Relaxed structures: NiSi2

In NiSi2, one Ni atom in 8 was replaced by Zr, Hf or Ta. All runs used one cell of 24 atoms, in which the atoms and the lattice relaxed.

Zr substituting for Ni in NiSi2 (Fm-3m), 1 in 8, relaxed in r2SCAN:
24
Lattice="0.008 5.562 5.5634 5.3833 0 5.5711 5.3754 5.562 0.0077" pbc="T T T"
Zr 5.374 5.561 0.018
Si 3.906 3.773 1.265
Si 1.47 1.26 1.79
Ni 5.376 2.787 2.779
Ni 8.302 5.561 3.209
Si 1.451 4.291 3.78
Si 4.03 4.27 4.081
Si 4.03 6.851 4.081
Si 3.933 1.782 4.298
Si 6.725 4.075 4.277
Si 6.725 7.046 4.277
Ni 2.462 3.196 5.562
Ni 5.38 5.561 5.567
Ni 2.462 7.925 5.562
Si 9.29 7.348 6.837
Si 6.725 4.08 6.862
Si 6.725 7.041 6.862
Si 4.04 4.266 7.049
Si 4.04 6.855 7.049
Si 6.853 9.861 7.361
Ni 8.295 5.561 7.939
Ni 10.759 8.334 8.35
Si 6.834 6.83 9.351
Si 9.316 9.339 9.87

Zr substituting for Ni in NiSi2 (Fm-3m), 1 in 8, relaxed in PBEsol:
24
Lattice="0.0014 5.5678 5.5679 5.3363 0 5.5694 5.3349 5.5678 0.0014" pbc="T T T"
Si 3.892 3.776 1.262
Si 1.438 1.262 1.788
Ni 8.239 5.566 3.213
Si 1.436 4.301 3.776
Si 3.999 4.277 4.077
Si 3.999 6.855 4.077
Si 3.896 1.788 4.301
Si 6.667 4.077 4.277
Si 6.667 7.055 4.277
Ni 2.429 3.212 5.565
Ni 5.334 5.566 5.566
Zr 10.668 5.566 5.57
Ni 2.429 7.921 5.565
Si 9.229 7.356 6.832
Si 6.667 4.078 6.856
Si 6.667 7.055 6.856
Si 4.001 4.277 7.054
Si 4.001 6.856 7.054
Si 6.775 9.87 7.357
Ni 8.238 5.566 7.922
Ni 5.334 8.351 8.349
Ni 10.669 8.349 8.351
Si 6.772 6.831 9.345
Si 9.232 9.345 9.871

Zr substituting for Ni in NiSi2 (Fm-3m), 1 in 8, relaxed in r2SCAN+rVV10:
24
Lattice="0.0101 5.5535 5.5542 5.3677 0 5.564 5.3576 5.5535 0.0098" pbc="T T T"
Zr 5.357 5.552 0.023
Si 3.893 3.765 1.264
Si 1.466 1.256 1.79
Ni 5.359 2.785 2.775
Ni 8.279 5.552 3.214
Si 1.443 4.284 3.773
Si 4.018 4.267 4.073
Si 4.018 6.837 4.073
Si 3.925 1.78 4.294
Si 6.704 4.065 4.275
Si 6.704 7.039 4.275
Ni 2.455 3.197 5.553
Ni 5.364 5.552 5.56
Ni 2.455 7.907 5.553
Si 9.261 7.339 6.828
Si 6.705 4.071 6.851
Si 6.705 7.033 6.851
Si 4.03 4.261 7.041
Si 4.03 6.843 7.041
Si 6.834 9.848 7.354
Ni 8.27 5.552 7.924
Ni 10.727 8.318 8.339
Si 6.811 6.82 9.337
Si 9.293 9.324 9.858

Zr substituting for Ni in NiSi2 (Fm-3m), 1 in 8, relaxed in HSE06:
24
Lattice="0.0081 5.5638 5.5649 5.3518 0 5.5728 5.3437 5.5638 0.0078" pbc="T T T"
Zr 5.342 5.562 0.017
Si 3.887 3.766 1.261
Si 1.457 1.255 1.798
Ni 5.344 2.788 2.78
Ni 8.278 5.562 3.213
Si 1.439 4.297 3.772
Si 4.005 4.268 4.091
Si 4.005 6.856 4.091
Si 3.913 1.791 4.305
Si 6.687 4.084 4.275
Si 6.687 7.041 4.275
Ni 2.422 3.198 5.563
Ni 5.348 5.562 5.569
Ni 2.422 7.927 5.563
Si 9.239 7.359 6.834
Si 6.689 4.089 6.867
Si 6.689 7.036 6.867
Si 4.013 4.264 7.043
Si 4.013 6.861 7.043
Si 6.809 9.869 7.371
Ni 8.273 5.562 7.941
Ni 10.696 8.337 8.353
Si 6.791 6.828 9.345
Si 9.265 9.333 9.878

Hf substituting for Ni in NiSi2 (Fm-3m), 1 in 8, relaxed in r2SCAN:
{"group": "I-42m", "cell": {"a": 7.869, "c": 10.704}, "sites": [["Hf", "2b", 0, 0, 0.5], ["Ni", "2a", 0, 0, 0], ["Ni", "4c", 0, 0.5, 0], ["Ni", "8i", 0.2144, 0.2144, 0.7298], ["Si", "16j", 0.0163, 0.2496, 0.1251], ["Si", "16j", 0.0443, 0.2729, 0.3658]]}

Hf substituting for Ni in NiSi2 (Fm-3m), 1 in 8, relaxed in PBEsol:
{"group": "I-42m", "cell": {"a": 7.873, "c": 10.646}, "sites": [["Hf", "2a", 0, 0, 0], ["Ni", "2b", 0, 0, 0.5], ["Ni", "4c", 0, 0.5, 0], ["Ni", "8i", 0.2133, 0.2133, 0.2289], ["Si", "16j", 0.017, 0.2494, 0.625], ["Si", "16j", 0.0448, 0.2731, 0.8662]]}

Hf substituting for Ni in NiSi2 (Fm-3m), 1 in 8, relaxed in r2SCAN+rVV10:
{"group": "I-42m", "cell": {"a": 7.857, "c": 10.67}, "sites": [["Hf", "2a", 0, 0, 0], ["Ni", "2b", 0, 0, 0.5], ["Ni", "4c", 0, 0.5, 0], ["Ni", "8i", 0.2138, 0.2138, 0.7703], ["Si", "16j", 0.0167, 0.2496, 0.3749], ["Si", "16j", 0.0446, 0.273, 0.1341]]}

Hf substituting for Ni in NiSi2 (Fm-3m), 1 in 8, relaxed in HSE06:
{"group": "I-42m", "cell": {"a": 7.872, "c": 10.661}, "sites": [["Hf", "2a", 0, 0, 0], ["Ni", "2b", 0, 0, 0.5], ["Ni", "4c", 0, 0.5, 0], ["Ni", "8i", 0.2142, 0.2142, 0.7725], ["Si", "16j", 0.0154, 0.2491, 0.3747], ["Si", "16j", 0.0457, 0.2737, 0.1344]]}

Ta substituting for Ni in NiSi2 (Fm-3m), 1 in 8, relaxed in r2SCAN:
{"group": "I-42m", "cell": {"a": 7.831, "c": 10.691}, "sites": [["Ni", "2a", 0, 0, 0], ["Ni", "4c", 0, 0.5, 0], ["Ni", "8i", 0.2278, 0.2278, 0.2626], ["Si", "16j", 0.0099, 0.2502, 0.8744], ["Si", "16j", 0.0293, 0.2656, 0.6308], ["Ta", "2b", 0, 0, 0.5]]}

Ta substituting for Ni in NiSi2 (Fm-3m), 1 in 8, relaxed in PBEsol:
{"group": "I-42m", "cell": {"a": 7.844, "c": 10.629}, "sites": [["Ni", "2a", 0, 0, 0], ["Ni", "4c", 0, 0.5, 0], ["Ni", "8i", 0.2258, 0.2258, 0.2641], ["Si", "16j", 0.0108, 0.2499, 0.8747], ["Si", "16j", 0.0313, 0.2661, 0.6308], ["Ta", "2b", 0, 0, 0.5]]}

Ta substituting for Ni in NiSi2 (Fm-3m), 1 in 8, relaxed in r2SCAN+rVV10:
{"group": "I-42m", "cell": {"a": 7.82, "c": 10.658}, "sites": [["Ni", "2a", 0, 0, 0], ["Ni", "4c", 0, 0.5, 0], ["Ni", "8i", 0.2271, 0.2271, 0.2628], ["Si", "16j", 0.0103, 0.2502, 0.8745], ["Si", "16j", 0.0299, 0.2657, 0.6308], ["Ta", "2b", 0, 0, 0.5]]}

Ta substituting for Ni in NiSi2 (Fm-3m), 1 in 8, relaxed in HSE06:
{"group": "I-42m", "cell": {"a": 7.816, "c": 10.692}, "sites": [["Ni", "2a", 0, 0, 0], ["Ni", "4c", 0, 0.5, 0], ["Ni", "8i", 0.23, 0.23, 0.263], ["Si", "16j", 0.0079, 0.2501, 0.8743], ["Si", "16j", 0.0276, 0.2652, 0.6309], ["Ta", "2b", 0, 0, 0.5]]}
